Relaxed structures: Au

The crystal structure of Au was changed from fcc to Cmcm, hcp or bcc. The composition was held, and the atoms and the lattice relaxed within each structure's symmetry.

Au (Cmcm), relaxed in PBE (VASP):
{"group": "Cmcm", "cell": {"a": 2.85, "b": 5.184, "c": 4.878}, "sites": [["Au", "4c", 0, 0.3371, 0.25]]}
